Relaxed structures: Sc2NiGa

One point defect at a time was put into Sc2NiGa: Ni vacancy; Ga vacancy; Ni-on-Ga antisite. The perfect cell has 32 atoms. Its lattice was held, and the atoms relaxed.

Sc2NiGa (P4/mmm), relaxed in r2SCAN+rVV10:
{"group": "P4/mmm", "cell": {"a": 3.224, "c": 6.525}, "sites": [["Ga", "1d", 0.5, 0.5, 0.5], ["Ni", "1c", 0.5, 0.5, 0], ["Sc", "2g", 0, 0, 0.2314]]}

A neutral Ni vacancy in Sc2NiGa (P4/mmm), 32-atom cell, relaxed in r2SCAN:
{"group": "I4/mmm", "cell": {"a": 9.151, "c": 13.092}, "sites": [["Ga", "4d", 0, 0.5, 0.25], ["Ga", "4e", 0, 0, 0.2482], ["Ga", "8f", 0.25, 0.25, 0.25], ["Ni", "2b", 0, 0, 0.5], ["Ni", "4c", 0, 0.5, 0], ["Ni", "8h", 0.2441, 0.2441, 0.5], ["Sc", "16n", 0, 0.2479, 0.1146], ["Sc", "16n", 0, 0.2506, 0.384]]}

A neutral Ni vacancy in Sc2NiGa (P4/mmm), 32-atom cell, relaxed in PBEsol:
{"group": "I4/mmm", "cell": {"a": 9.057, "c": 13.04}, "sites": [["Ga", "4d", 0, 0.5, 0.25], ["Ga", "4e", 0, 0, 0.2486], ["Ga", "8f", 0.25, 0.25, 0.25], ["Ni", "2b", 0, 0, 0.5], ["Ni", "4c", 0, 0.5, 0], ["Ni", "8h", 0.2443, 0.2443, 0.5], ["Sc", "16n", 0, 0.2475, 0.1143], ["Sc", "16n", 0, 0.2507, 0.3843]]}

A neutral Ni vacancy in Sc2NiGa (P4/mmm), 32-atom cell, relaxed in r2SCAN+rVV10:
{"group": "I4/mmm", "cell": {"a": 9.12, "c": 13.05}, "sites": [["Ga", "4d", 0, 0.5, 0.25], ["Ga", "4e", 0, 0, 0.2485], ["Ga", "8f", 0.25, 0.25, 0.25], ["Ni", "2b", 0, 0, 0.5], ["Ni", "4c", 0, 0.5, 0], ["Ni", "8h", 0.244, 0.244, 0.5], ["Sc", "16n", 0, 0.2476, 0.1145], ["Sc", "16n", 0, 0.2507, 0.3839]]}

A neutral Ga vacancy in Sc2NiGa (P4/mmm), 32-atom cell, relaxed in r2SCAN:
{"group": "I4/mmm", "cell": {"a": 9.151, "c": 13.092}, "sites": [["Ga", "2b", 0, 0, 0.5], ["Ga", "4c", 0, 0.5, 0], ["Ga", "8h", 0.2499, 0.2499, 0.5], ["Ni", "4d", 0, 0.5, 0.25], ["Ni", "4e", 0, 0, 0.2572], ["Ni", "8f", 0.25, 0.25, 0.25], ["Sc", "16n", 0, 0.2442, 0.131], ["Sc", "16n", 0, 0.2515, 0.3641]]}

A neutral Ga vacancy in Sc2NiGa (P4/mmm), 32-atom cell, relaxed in PBEsol:
{"group": "I4/mmm", "cell": {"a": 9.057, "c": 13.04}, "sites": [["Ga", "2b", 0, 0, 0.5], ["Ga", "4c", 0, 0.5, 0], ["Ga", "8h", 0.2487, 0.2487, 0.5], ["Ni", "4d", 0, 0.5, 0.25], ["Ni", "4e", 0, 0, 0.257], ["Ni", "8f", 0.25, 0.25, 0.25], ["Sc", "16n", 0, 0.244, 0.1307], ["Sc", "16n", 0, 0.2516, 0.3635]]}

A neutral Ga vacancy in Sc2NiGa (P4/mmm), 32-atom cell, relaxed in r2SCAN+rVV10:
{"group": "I4/mmm", "cell": {"a": 9.12, "c": 13.05}, "sites": [["Ga", "2b", 0, 0, 0.5], ["Ga", "4c", 0, 0.5, 0], ["Ga", "8h", 0.2496, 0.2496, 0.5], ["Ni", "4d", 0, 0.5, 0.25], ["Ni", "4e", 0, 0, 0.2572], ["Ni", "8f", 0.25, 0.25, 0.25], ["Sc", "16n", 0, 0.2439, 0.1308], ["Sc", "16n", 0, 0.2516, 0.364]]}

A neutral Ni-on-Ga antisite in Sc2NiGa (P4/mmm), 32-atom cell, relaxed in r2SCAN:
{"group": "I4/mmm", "cell": {"a": 9.151, "c": 13.092}, "sites": [["Ga", "2b", 0, 0, 0.5], ["Ga", "4c", 0, 0.5, 0], ["Ga", "8h", 0.2498, 0.2498, 0], ["Ni", "2a", 0, 0, 0], ["Ni", "4d", 0, 0.5, 0.25], ["Ni", "4e", 0, 0, 0.254], ["Ni", "8f", 0.25, 0.25, 0.25], ["Sc", "16n", 0, 0.2442, 0.1314], ["Sc", "16n", 0, 0.2516, 0.365]]}

A neutral Ni-on-Ga antisite in Sc2NiGa (P4/mmm), 32-atom cell, relaxed in PBEsol:
{"group": "I4/mmm", "cell": {"a": 9.057, "c": 13.04}, "sites": [["Ga", "2b", 0, 0, 0.5], ["Ga", "4c", 0, 0.5, 0], ["Ga", "8h", 0.2497, 0.2497, 0.5], ["Ni", "2a", 0, 0, 0], ["Ni", "4d", 0, 0.5, 0.25], ["Ni", "4e", 0, 0, 0.254], ["Ni", "8f", 0.25, 0.25, 0.25], ["Sc", "16n", 0, 0.2443, 0.1316], ["Sc", "16n", 0, 0.2515, 0.3647]]}

A neutral Ni-on-Ga antisite in Sc2NiGa (P4/mmm), 32-atom cell, relaxed in r2SCAN+rVV10:
{"group": "I4/mmm", "cell": {"a": 9.12, "c": 13.05}, "sites": [["Ga", "2b", 0, 0, 0.5], ["Ga", "4c", 0, 0.5, 0], ["Ga", "8h", 0.2499, 0.2499, 0], ["Ni", "2a", 0, 0, 0], ["Ni", "4d", 0, 0.5, 0.25], ["Ni", "4e", 0, 0, 0.254], ["Ni", "8f", 0.25, 0.25, 0.25], ["Sc", "16n", 0, 0.2442, 0.1314], ["Sc", "16n", 0, 0.2516, 0.365]]}
